Computed properties of Ba2Pd6SiAs (R-3m)

Ba2Pd6SiAs was modelled from Ba2Pd6GeAs (R-3m) by replacing Ge by Si.

Method
The DFT code relaxed the cell in r2SCAN, with the DFT code's soft PAW datasets, plane waves to 500 eV, Gaussian smearing of 0.1 eV. A copy was also relaxed with the hybrid HSE06, PBEsol and the machine-learned potential PET-OMat-S.

Computing times, on virtual CPUs of a shared AMD EPYC server
Method | k-points | One run
r2SCAN | 6×6×6 | 2.3 min on 1 CPU
PBEsol | 6×6×6 | 53 s on 1 CPU
HSE06 | 6×6×6 | 51 s on 8 CPUs
PET-OMat-S | n/a | under 1 s on 1 CPU
One run is the wall time to compute the 10-atom cell from scratch, at fixed geometry with those k-points, plus any analysis of its bands, orbitals and charges, which differs between methods.

HSE06 tends to make a metal's bands too wide and its moments too large, so a GGA is often nearer to measurement. The density of states is a broadened average over interpolated bands, and can be 20% or more from the value at the Fermi level itself.

Properties
Formation energy (eV/atom): r2SCAN gives −0.744, HSE06 gives −0.870, PBEsol gives −0.677, PET-OMat-S gives −0.681
Volume per atom (Å³): r2SCAN gives 21.35, HSE06 gives 21.40, PBEsol gives 20.75, PET-OMat-S gives 21.92
Bulk modulus (GPa): r2SCAN gives 94, HSE06 gives 89, PBEsol gives 100, PET-OMat-S gives 83
Density of states at E_F (states/eV per atom): r2SCAN gives 0.40, HSE06 gives 0.37, PBEsol gives 0.40
Shear modulus (GPa): r2SCAN gives 26, HSE06 gives 24, PBEsol gives 27, PET-OMat-S gives 23
Debye temperature from elasticity (K): r2SCAN gives 218, HSE06 gives 212, PBEsol gives 224, PET-OMat-S gives 207
Highest phonon at Γ (cm⁻¹): HSE06 gives 413, PBEsol gives 426, PET-OMat-S gives 398

It has no band gap in r2SCAN. It has none in HSE06 either.

Stability
At 0 K, PBEsol finds no imaginary vibration at the zone centre.

Structure
Trigonal, R-3m (No. 166, hexagonal axes), with a = 6.712 Å, c = 16.415 Å
Si 3a (0, 0, 0)
As 3b (0, 0, 1/2)
Pd 18h (0.1360, 0.2720, 0.1112)
Ba 6c (0, 0, 0.2845)